Relaxed structures: LaYS3

A uniaxial stress strained LaYS3 along [11-20]. Positive strain is tensile. The atoms and the rest of the lattice relaxed, so that the only stress is the imposed one.

LaYS3 (P3m1), relaxed in PBEsol (Quantum ESPRESSO):
{"group": "P3m1", "cell": {"a": 4.49, "c": 6.878}, "sites": [["La", "1c", "2/3", "1/3", 0.2269], ["S", "1a", 0, 0, 0.3636], ["S", "1b", "1/3", "2/3", 0.9939], ["S", "1c", "2/3", "1/3", 0.6635], ["Y", "1a", 0, 0, 0.7522]]}

LaYS3 (P3m1), -0.5% uniaxial strain along [11-20], relaxed in PBEsol (Quantum ESPRESSO):
{"group": "Cm", "cell": {"a": 7.804, "b": 4.467, "c": 6.887, "beta": 90.23}, "sites": [["La", "2a", 0.3327, 0, 0.2269], ["S", "2a", 0.0011, 0, 0.3639], ["S", "2a", 0.1656, 0.5, 0.9939], ["S", "2a", 0.3328, 0, 0.6631], ["Y", "2a", 0.0012, 0, 0.7522]]}

LaYS3 (P3m1), +0.5% uniaxial strain along [11-20], relaxed in PBEsol (Quantum ESPRESSO):
{"group": "Cm", "cell": {"a": 7.751, "b": 4.512, "c": 6.868, "beta": 90.22}, "sites": [["La", "2a", 0.166, 0.5, 0.2268], ["S", "2a", 0.0011, 0, 0.3632], ["S", "2a", 0.1661, 0.5, 0.6639], ["S", "2a", 0.3323, 0, 0.9939], ["Y", "2a", 0.0011, 0, 0.7521]]}

LaYS3 (P3m1), +1% uniaxial strain along [11-20], relaxed in PBEsol (Quantum ESPRESSO):
{"group": "Cm", "cell": {"a": 7.728, "b": 4.535, "c": 6.858, "beta": 90.42}, "sites": [["La", "2a", 0.1655, 0.5, 0.2268], ["S", "2a", 0.0021, 0, 0.3629], ["S", "2a", 0.1656, 0.5, 0.6643], ["S", "2a", 0.3314, 0, 0.994], ["Y", "2a", 0.0021, 0, 0.7521]]}

LaYS3 (P3m1), +1% uniaxial strain along [11-20], other dimensions held, relaxed in PBEsol (Quantum ESPRESSO):
{"group": "Cm", "cell": {"a": 7.776, "b": 4.535, "c": 6.878, "beta": 90.0}, "sites": [["La", "2a", 0.166, 0.5, 0.2273], ["S", "2a", 0.001, 0, 0.3627], ["S", "2a", 0.1662, 0.5, 0.6645], ["S", "2a", 0.3323, 0, 0.9942], ["Y", "2a", 0.0011, 0, 0.7513]]}
